Computed properties of InGaAl3O8 (Cm)

This crystal was modelled from Ga2Al3O8 (C2/m) by replacing 50% of the Ga by In in an ordered pattern.

The geometry is from r2SCAN (VASP, 520 eV cutoff) under symmetry constraints.

Computing times, on virtual CPUs of a shared Intel Xeon server
Method | k-points | One run
r2SCAN (VASP) | 7×7×7 | 3.5 min on 6 CPUs
rMS-RPBEl (VASP) | 7×7×7 | 5 min on 4 CPUs
r2SCAN+D4 (VASP) | 7×7×7 | 5.1 min on 4 CPUs
One run is the wall time to compute the 13-atom cell from scratch, at fixed geometry with those k-points, plus any analysis of its bands, orbitals and charges, which differs between methods.

The density of states is a broadened average over interpolated bands, and can be 20% or more from the value at the Fermi level itself.

Property | r2SCAN
Formation energy (eV/atom) | −2.561
Volume per atom (Å³) | 10.32
Density of states within 0.4 eV of E_F (states/eV per atom) | 0.41

It has no band gap in r2SCAN, and the states at the Fermi level are mainly O p. The hybrid HSE06 in the program VASP has no result, as it failed a test of convergence. The machine-learned potential MACE-MPA-0 has no result, as it relaxes the crystal to another structure.

The crystal is monoclinic (Cm). Its primitive cell in fractional coordinates:
a, b, c = 5.904, 5.904, 4.93 Å; α, β, γ = 110.46°, 110.46°, 58.37°
O 0.1003 0.1003 0.7427
O 0.8883 0.8883 0.2399
O 0.3914 0.3914 0.2804
O 0.6081 0.6081 0.7507
O 0.8712 0.3467 0.2686
O 0.1145 0.6792 0.7299
O 0.6792 0.1145 0.7299
O 0.3467 0.8712 0.2686
Al 0.0037 0.0037 0.0042
Al 0.7416 0.2578 0.4989
Al 0.2578 0.7416 0.4989
In 0.3071 0.3071 0.8202
Ga 0.6901 0.6901 0.1672